Relaxed structures: Fe2Pt9Au

In Fe2Pt9Au, one Pt atom in 36 (site 3 of 4) was replaced by Al, Ni or Pd. All runs used one cell of 48 atoms, in which the atoms and the lattice relaxed.

Fe2Pt9Au (P4/mmm), spin-polarized, relaxed in r2SCAN:
{"group": "P4/mmm", "cell": {"a": 3.909, "c": 11.824}, "sites": [["Au", "1a", 0, 0, 0], ["Fe", "2g", 0, 0, 0.3321], ["Pt", "1c", 0.5, 0.5, 0], ["Pt", "2e", 0, 0.5, 0.5], ["Pt", "2h", 0.5, 0.5, 0.3386], ["Pt", "4i", 0, 0.5, 0.1773]]}

Fe2Pt9Au (P4/mmm), spin-polarized, relaxed in PBEsol:
{"group": "P4/mmm", "cell": {"a": 3.884, "c": 11.707}, "sites": [["Au", "1a", 0, 0, 0], ["Fe", "2g", 0, 0, 0.3325], ["Pt", "1c", 0.5, 0.5, 0], ["Pt", "2e", 0, 0.5, 0.5], ["Pt", "2h", 0.5, 0.5, 0.3384], ["Pt", "4i", 0, 0.5, 0.1768]]}

Al substituting for Pt (site 3 of 4) in Fe2Pt9Au (P4/mmm), 1 in 36, spin-polarized, relaxed in r2SCAN:
{"group": "I4mm", "cell": {"a": 7.841, "c": 23.47}, "sites": [["Al", "2a", 0, 0, 0.4191], ["Au", "8c", 0.2484, 0.2484, 0.2506], ["Fe", "8c", 0.2434, 0.2434, 0.9165], ["Fe", "8c", 0.2493, 0.2493, 0.5838], ["Pt", "2a", 0, 0, 0.0808], ["Pt", "2a", 0, 0, 0.251], ["Pt", "2a", 0, 0, 0.5794], ["Pt", "2a", 0, 0, 0.75], ["Pt", "2a", 0, 0, 0.919], ["Pt", "4b", 0, 0.5, 0.0807], ["Pt", "4b", 0, 0.5, 0.2494], ["Pt", "4b", 0, 0.5, 0.4191], ["Pt", "8d", 0, 0.2447, 0.3421], ["Pt", "8d", 0, 0.2466, 0.4968], ["Pt", "8d", 0, 0.2491, 0.6614], ["Pt", "8d", 0, 0.2503, 0.1612], ["Pt", "8d", 0, 0.2513, 0.0003], ["Pt", "8d", 0, 0.252, 0.8378]]}

Al substituting for Pt (site 3 of 4) in Fe2Pt9Au (P4/mmm), 1 in 36, spin-polarized, relaxed in PBEsol:
{"group": "I4mm", "cell": {"a": 7.778, "c": 23.312}, "sites": [["Al", "2a", 0, 0, 0.4189], ["Au", "8c", 0.2485, 0.2485, 0.2506], ["Fe", "8c", 0.2442, 0.2442, 0.9166], ["Fe", "8c", 0.2493, 0.2493, 0.5836], ["Pt", "2a", 0, 0, 0.0809], ["Pt", "2a", 0, 0, 0.2509], ["Pt", "2a", 0, 0, 0.5799], ["Pt", "2a", 0, 0, 0.7501], ["Pt", "2a", 0, 0, 0.919], ["Pt", "4b", 0, 0.5, 0.081], ["Pt", "4b", 0, 0.5, 0.2495], ["Pt", "4b", 0, 0.5, 0.4189], ["Pt", "8d", 0, 0.2454, 0.3414], ["Pt", "8d", 0, 0.2469, 0.4973], ["Pt", "8d", 0, 0.2493, 0.6618], ["Pt", "8d", 0, 0.25, 0.1614], ["Pt", "8d", 0, 0.2512, 0.0003], ["Pt", "8d", 0, 0.2517, 0.8376]]}

Ni substituting for Pt (site 3 of 4) in Fe2Pt9Au (P4/mmm), 1 in 36, spin-polarized, relaxed in r2SCAN:
{"group": "I4mm", "cell": {"a": 7.809, "c": 23.576}, "sites": [["Au", "8c", 0.2491, 0.2491, 0.2506], ["Fe", "8c", 0.2488, 0.2488, 0.4165], ["Fe", "8c", 0.2495, 0.2495, 0.5836], ["Ni", "2a", 0, 0, 0.4192], ["Pt", "2a", 0, 0, 0.0805], ["Pt", "2a", 0, 0, 0.2506], ["Pt", "2a", 0, 0, 0.5799], ["Pt", "2a", 0, 0, 0.7503], ["Pt", "2a", 0, 0, 0.9191], ["Pt", "4b", 0, 0.5, 0.0802], ["Pt", "4b", 0, 0.5, 0.2501], ["Pt", "4b", 0, 0.5, 0.4191], ["Pt", "8d", 0, 0.2454, 0.3409], ["Pt", "8d", 0, 0.2465, 0.4977], ["Pt", "8d", 0, 0.2498, 0.6615], ["Pt", "8d", 0, 0.2502, 0.1611], ["Pt", "8d", 0, 0.2508, 0.9999], ["Pt", "8d", 0, 0.2513, 0.8386]]}

Ni substituting for Pt (site 3 of 4) in Fe2Pt9Au (P4/mmm), 1 in 36, spin-polarized, relaxed in PBEsol:
{"group": "I4mm", "cell": {"a": 7.759, "c": 23.336}, "sites": [["Au", "8c", 0.2493, 0.2493, 0.2506], ["Fe", "8c", 0.248, 0.248, 0.4165], ["Fe", "8c", 0.2497, 0.2497, 0.5833], ["Ni", "2a", 0, 0, 0.4192], ["Pt", "2a", 0, 0, 0.0806], ["Pt", "2a", 0, 0, 0.2506], ["Pt", "2a", 0, 0, 0.5801], ["Pt", "2a", 0, 0, 0.7501], ["Pt", "2a", 0, 0, 0.919], ["Pt", "4b", 0, 0.5, 0.0804], ["Pt", "4b", 0, 0.5, 0.2502], ["Pt", "4b", 0, 0.5, 0.419], ["Pt", "8d", 0, 0.2458, 0.3404], ["Pt", "8d", 0, 0.2467, 0.498], ["Pt", "8d", 0, 0.2499, 0.6616], ["Pt", "8d", 0, 0.2501, 0.1615], ["Pt", "8d", 0, 0.2506, 0.9999], ["Pt", "8d", 0, 0.251, 0.8384]]}

Pd substituting for Pt (site 3 of 4) in Fe2Pt9Au (P4/mmm), 1 in 36, spin-polarized, relaxed in r2SCAN:
{"group": "I4mm", "cell": {"a": 7.816, "c": 23.649}, "sites": [["Au", "8c", 0.25, 0.25, 0.2501], ["Fe", "8c", 0.2497, 0.2497, 0.416], ["Fe", "8c", 0.25, 0.25, 0.5838], ["Pd", "2a", 0, 0, 0.4194], ["Pt", "2a", 0, 0, 0.0807], ["Pt", "2a", 0, 0, 0.2503], ["Pt", "2a", 0, 0, 0.5805], ["Pt", "2a", 0, 0, 0.75], ["Pt", "2a", 0, 0, 0.9192], ["Pt", "4b", 0, 0.5, 0.0808], ["Pt", "4b", 0, 0.5, 0.2497], ["Pt", "4b", 0, 0.5, 0.4193], ["Pt", "8d", 0, 0.2495, 0.3388], ["Pt", "8d", 0, 0.2497, 0.5], ["Pt", "8d", 0, 0.2499, 0.1614], ["Pt", "8d", 0, 0.2499, 0.6613], ["Pt", "8d", 0, 0.2501, 0], ["Pt", "8d", 0, 0.2503, 0.8387]]}

Pd substituting for Pt (site 3 of 4) in Fe2Pt9Au (P4/mmm), 1 in 36, spin-polarized, relaxed in PBEsol:
{"group": "I4mm", "cell": {"a": 7.767, "c": 23.406}, "sites": [["Au", "8c", 0.25, 0.25, 0.2501], ["Fe", "8c", 0.2498, 0.2498, 0.4162], ["Fe", "8c", 0.25, 0.25, 0.0836], ["Pd", "2a", 0, 0, 0.4193], ["Pt", "2a", 0, 0, 0.0808], ["Pt", "2a", 0, 0, 0.2503], ["Pt", "2a", 0, 0, 0.5806], ["Pt", "2a", 0, 0, 0.7499], ["Pt", "2a", 0, 0, 0.9192], ["Pt", "4b", 0, 0.5, 0.0809], ["Pt", "4b", 0, 0.5, 0.2498], ["Pt", "4b", 0, 0.5, 0.4192], ["Pt", "8d", 0, 0.2495, 0.3385], ["Pt", "8d", 0, 0.2498, 0.5], ["Pt", "8d", 0, 0.2499, 0.1617], ["Pt", "8d", 0, 0.2499, 0.6615], ["Pt", "8d", 0, 0.2501, 0], ["Pt", "8d", 0, 0.2502, 0.8384]]}
